WAl2OF5 (I4mm)

WAl2OF5 was built from WTl2OF5 (I4mm) by replacing Tl by Al.

Structure relaxed by r2SCAN in the program VASP. Relaxed separately: PBEsol (VASP) and the machine-learned potential PET-OMat-S.

Computing times, on virtual CPUs of a shared Intel Xeon server
Method | k-points | One run
r2SCAN (VASP) | 7×7×7 | 4.3 min on 4 CPUs
PBEsol (VASP) | 7×7×7 | 3.1 min on 2 CPUs
PET-OMat-S | n/a | under 1 s on 1 CPU
One run is the wall time to compute the 9-atom cell from scratch, at fixed geometry with those k-points, plus any analysis of its bands, orbitals and charges, which differs between methods.

A machine-learned potential finds that this structure, once disturbed, distorts and gains at least 574 meV per atom. The density of states is a broadened average over interpolated bands, and can be 20% or more from the value at the Fermi level itself. A review of the runs doubts the density of states, as the average over energy may be far from the value at the Fermi level itself, and can even change the other way.

data_WAl2OF5
_symmetry_space_group_name_H-M 'I4mm'
_symmetry_Int_Tables_number 107
_cell_length_a 5.784
_cell_length_b 5.784
_cell_length_c 9.382
_cell_angle_alpha 90
_cell_angle_beta 90
_cell_angle_gamma 90
loop_
_atom_site_label
_atom_site_fract_x
_atom_site_fract_y
_atom_site_fract_z
O1 0 0 0.4213
F1 0 0 0.018
F2 0.2375 0.2375 0.1963
W1 0 0 0.2369
Al1 0 0.5 0.0313

Property | r2SCAN | PBEsol | PET-OMat-S
Formation energy (eV/atom) | −1.855 | −1.762 | n/a
Volume per atom (Å³) | 17.44 | 16.71 | 19.36
Density of states at E_F (states/eV per atom) | 0.59 | 0.58 | n/a

It has no band gap in r2SCAN, and the states at the Fermi level are mainly W d. The hybrid HSE06 in the program VASP has no result, as it failed a test of convergence.

At 0 K, PET-OMat-S finds it unstable, with imaginary vibration at the zone centre (down to 126i cm⁻¹).